Crystal record: Cu5In2 (Cccm)

This crystal was built from Ag5In2 (C2/c) by replacing Ag by Cu.

How was it computed?
r2SCAN: meta-GGA DFT (our DFT code), gave the structure
HSE06: hybrid DFT (our DFT code), at the r2SCAN geometry
PBEsol: plane-wave DFT (our DFT code), relaxed for itself

Computing times, on virtual CPUs of a shared AMD EPYC server
Method | k-points | One run
r2SCAN (our DFT code) | 5×5×5 | 64 s on 1 CPU
r2SCAN (VASP) | 5×5×5 | not given
PBEsol (our DFT code) | 5×5×5 | 62 s on 1 CPU
r2SCAN+rVV10 (our DFT code) | 5×5×5 | 54 s on 1 CPU
r2SCAN-L (VASP) | 5×5×5 | not given
HSE06 (our DFT code) | 5×5×5 | 63 s on 8 CPUs
One run is the wall time to compute the 14-atom cell from scratch, at fixed geometry with those k-points, plus any analysis of its bands, orbitals and charges, which differs between methods.

HSE06 tends to make a metal's bands too wide and its moments too large, so a GGA is often nearer to measurement. The density of states is a broadened average over interpolated bands, and can be 20% or more from the value at the Fermi level itself.

Where are the atoms?
The crystal is orthorhombic (Cccm). Its primitive cell in extended XYZ format, in Å:
14
Lattice="5.6885 -3.2517 0.0958 5.6885 3.2517 0.0958 -0.0923 0 5.4802" pbc="T T T"
Cu -0.069 0 4.11
Cu -0.023 0 1.37
Cu 7.182 -1.488 2.862
Cu 4.103 1.488 2.81
Cu 4.149 -1.488 0.07
Cu 7.228 1.488 0.122
Cu 2.549 0 1.413
Cu 8.736 0 4.258
Cu 8.782 0 1.518
Cu 2.502 0 4.153
In 6.826 -1.22 0.115
In 4.551 1.22 0.077
In 4.505 -1.22 2.817
In 6.78 1.22 2.855

What does the calculation predict?
Formation energy (eV/atom): r2SCAN gives −0.015, PBEsol gives −0.010
Volume per atom (Å³): r2SCAN gives 14.49, PBEsol gives 14.26
Bulk modulus (GPa): PBEsol gives 122
Density of states within 0.4 eV of E_F (states/eV per atom): r2SCAN gives 0.30, HSE06 gives 0.25, PBEsol gives 0.32
Highest phonon at Γ (cm⁻¹): PBEsol gives 234

It has no band gap in r2SCAN. It has none in HSE06 either.

What is known of its stability?
At 0 K, PBEsol finds no imaginary vibration at the zone centre.